Relaxed structures: SrMgIn2Al

One point defect at a time was put into SrMgIn2Al: Al vacancy; Sr-on-In antisite. The perfect cell has 25 atoms. Its lattice was held, and the atoms relaxed.

SrMgIn2Al (I-4m2), relaxed in PBEsol:
{"group": "I-4m2", "cell": {"a": 4.555, "c": 12.361}, "sites": [["Al", "2d", 0, 0.5, 0.75], ["In", "4e", 0, 0, 0.3865], ["Mg", "2c", 0, 0.5, 0.25], ["Sr", "2a", 0, 0, 0]]}

A neutral Al vacancy in SrMgIn2Al (I-4m2), 25-atom cell, relaxed in r2SCAN:
{"group": "I-4", "cell": {"a": 10.283, "c": 12.425}, "sites": [["Al", "8g", 0.099, 0.2005, 0.2482], ["In", "4e", 0, 0, 0.3849], ["In", "8g", 0.0985, 0.6959, 0.8838], ["In", "8g", 0.102, 0.7007, 0.1135], ["Mg", "2c", 0, 0.5, 0.25], ["Mg", "8g", 0.0988, 0.2021, 0.7499], ["Sr", "2a", 0, 0, 0], ["Sr", "8g", 0.1003, 0.6999, 0.4989]]}

A neutral Al vacancy in SrMgIn2Al (I-4m2), 25-atom cell, relaxed in PBEsol:
{"group": "I-4", "cell": {"a": 10.186, "c": 12.361}, "sites": [["Al", "8g", 0.1016, 0.2007, 0.2473], ["In", "4e", 0, 0, 0.3853], ["In", "8g", 0.0921, 0.6846, 0.8802], ["In", "8g", 0.1004, 0.6993, 0.1104], ["Mg", "2c", 0, 0.5, 0.25], ["Mg", "8g", 0.1016, 0.1982, 0.751], ["Sr", "2a", 0, 0, 0], ["Sr", "8g", 0.1031, 0.703, 0.4961]]}

A neutral Sr-on-In antisite in SrMgIn2Al (I-4m2), 25-atom cell, relaxed in r2SCAN:
25
Lattice="2.2994 -6.8983 -6.2125 -2.2994 6.8983 -6.2125 6.8983 2.2994 6.2125" pbc="T T T"
Mg 1.797 0.027 -9.526
Al 0 2.299 -9.249
In 0.022 -0.02 -7.482
Sr 2.299 -2.348 -6.25
Sr 2.263 2.322 -6.165
In 4.599 0 -4.883
In 4.588 -4.527 -4.721
In -0.003 0.009 -4.67
In 4.61 4.527 -4.721
In 0.003 4.59 -4.67
Al 2.34 4.147 -3.27
Mg 4.532 -2.184 -3.072
Al 2.399 0.015 -3.078
Al 6.799 -0.015 -3.078
Mg 4.665 2.184 -3.072
Mg 0 2.299 -3.021
Sr 2.299 6.898 -1.853
In 2.278 -2.279 -1.27
In 6.853 -2.237 -1.335
In 2.345 2.237 -1.335
Sr 0.001 0.048 -0.038
Sr 4.636 4.577 0.048
Sr 4.599 0 0.105
Mg 7.401 -0.027 2.899
Al 4.558 2.751 2.943

A neutral Sr-on-In antisite in SrMgIn2Al (I-4m2), 25-atom cell, relaxed in PBEsol:
25
Lattice="2.2776 -6.8327 -6.1806 -2.2776 6.8327 -6.1806 6.8327 2.2776 6.1806" pbc="T T T"
Mg 2.235 0.076 -9.543
Al 0 2.278 -9.296
In 0.271 0.016 -7.565
In -0.271 4.539 -7.565
Sr 2.171 -2.373 -6.125
Sr 2.196 2.357 -6.039
In 4.52 -4.409 -4.84
In 0.064 0.025 -4.772
In 4.59 4.409 -4.84
In -0.064 4.53 -4.772
In 4.555 0 -4.507
Al 2.308 4.46 -3.337
Mg 0 2.278 -3.063
Mg 4.422 -2.31 -2.955
Al 2.262 0.026 -2.976
Al 6.848 -0.026 -2.976
Mg 4.688 2.31 -2.955
In 6.795 -2.422 -1.437
In 2.315 2.422 -1.437
Sr 2.278 6.833 -1.302
Sr 4.555 0 -0.088
Sr 0.106 0.096 0.056
Sr 4.637 4.476 0.141
Mg 6.875 -0.076 2.819
Al 4.525 2.373 2.844
